BaO4Br2 (Ccce)

BaO4Br2 was modelled from SrO4Cl2 (Ccce) by replacing Cl by Br, then replacing Sr by Ba.

We optimised the atoms and lattice with plane-wave HSE06+D3 in VASP, keeping the symmetry. For comparison we relaxed it with r2SCAN+D3(BJ) (our DFT code) and the machine-learned potential MACE-MPA-0+D3(BJ).

Computing times, on virtual CPUs of a shared AMD EPYC server
Method | k-points | One run
HSE06+D3 (VASP) | 2×2×2 | not given
r2SCAN+D3(BJ) (our DFT code) | 4×4×4 | 30 s on 1 CPU
r2SCAN+rVV10 (VASP) | 4×4×4 | not given
rMGGAC (VASP) | 4×4×4 | not given
DD-RSH-CAM (our DFT code) | 3×3×2 | 64 s on 1 CPU
HSE06+BSE (VASP) | 5×5×5 | not given
MACE-MPA-0+D3(BJ) | n/a | under 1 s on 1 CPU
One run is the wall time to compute the 14-atom cell from scratch, at fixed geometry with those k-points, plus any analysis of its bands, orbitals and charges, which differs between methods. One run of DD-RSH-CAM (our DFT code) leaves out the run for its permittivity. Semilocal runs correct the energies, forces and stresses of HSE06+D3 (VASP) for a coarse k-mesh, and a single run's time leaves them out. The time of a method with +BSE in its name includes its semilocal bands and screening, but not the run whose gap it borrows.

The formation energy's elemental references include the Br2 molecule. HSE06+D3 (VASP): In tests on layered crystals, this functional mostly had a layer's own lattice within 1%, but put the layers 2 to 3% too far apart. The HSE06+D3 k-mesh is coarse, which can put its gap about 0.1 eV off.

Orthorhombic, Ccce (No. 68, origin choice 1), with a = 6.375 Å, b = 13.836 Å, c = 6.273 Å
O 16i (0.157, 0.1022, 0.153)
Br 8f (0, 0.1749, 0)
Ba 4b (0, 0, 1/2)

Property | HSE06+D3 | r2SCAN+D3(BJ) | MACE-MPA-0+D3(BJ)
Band gap (eV) | 3.42 | 1.99 | n/a
Formation energy (eV/atom) | n/a | −0.951 | −1.117
Volume per atom (Å³) | 19.76 | 18.73 | 20.58
Bulk modulus (GPa) | n/a | n/a | 24
Harmonic-mean electron mass (m_e) | n/a | 0.671 | n/a

In HSE06+D3 the gap is indirect; the valence edge is mainly O p and Br p; the conduction edge is mainly O p and Br p. The hybrid DD-RSH-CAM in our DFT code disagrees on the band gap, giving 5.48 eV. Local-orbital PBEsol+D3(BJ) in the program SIESTA disagrees on the band gap, giving 1.02 eV. Excitons were added by the Bethe-Salpeter equation (HSE06+BSE, in VASP), on r2SCAN bands moved rigidly to the gap of HSE06+D3. In tests, such excitons' binding energies lay 10 to 90% above those of published calculations. The ions are held still. In a polar crystal their screening weakens the real binding, at times severalfold if it is well under 1 eV. In HSE06+BSE, the lowest direct exciton's binding energy is 2.04 eV. The binding energy counts from the smallest direct gap, and that exciton is dark or weak.

At 0 K, HSE06+D3 finds no imaginary vibration at the zone centre, though local-orbital PBEsol+D3(BJ) in the program SIESTA finds a vibration that is very soft or unstable.